Crystal record: Sr2HfNbO6 (P21/c)

This crystal was built from SrHfO3 (Pnma) by replacing 50% of the Hf by Nb in an ordered pattern.

The geometry is from PBEsol (VASP, 520 eV cutoff) under symmetry constraints. Values from the machine-learned potential SevenNet-0 follow a separate relaxation.

Computing times, on virtual CPUs of a shared server
Method | k-points | One run
PBEsol (VASP) | 6×4×6 | 3.4 min on 8 CPUs
r2SCAN (VASP) | 6×4×6 | 12 min on 16 CPUs
HSE06 (VASP) | 3×2×3 | 13 min on 16 CPUs
SevenNet-0 | n/a | under 1 s on 1 CPU
One run is the wall time to compute the 20-atom cell from scratch, at fixed geometry with those k-points, plus any analysis of its bands, orbitals and charges, which differs between methods.

The density of states is a broadened average over interpolated bands, and can be 20% or more from the value at the Fermi level itself.

Monoclinic, P21/c (No. 14), with a = 5.697 Å, b = 5.706 Å, c = 9.900 Å, β = 125.1°
O 4e (0.246, 0.785, 0.025), 4e (0.312, 0.280, 0.026), 4e (0.203, 0.491, 0.253)
Sr 4e (0.252, 0.022, 0.250)
Nb 2b (1/2, 0, 0)
Hf 2c (0, 0, 1/2)

Formation energy (eV/atom): PBEsol gives −3.208, SevenNet-0 gives −3.071
Volume per atom (Å³): PBEsol gives 13.16, SevenNet-0 gives 13.72
Bulk modulus (GPa): SevenNet-0 gives 151
Density of states within 0.4 eV of E_F (states/eV per atom): PBEsol gives 0.24

It has no band gap in PBEsol, and the states at the Fermi level are mainly Nb d.

At 0 K, SevenNet-0 finds no imaginary vibration in a supercell of 80 atoms. Its PBEsol energy of mixing from SrHfO3 and SrNbO3 in the Pnma structure is +38 meV/atom.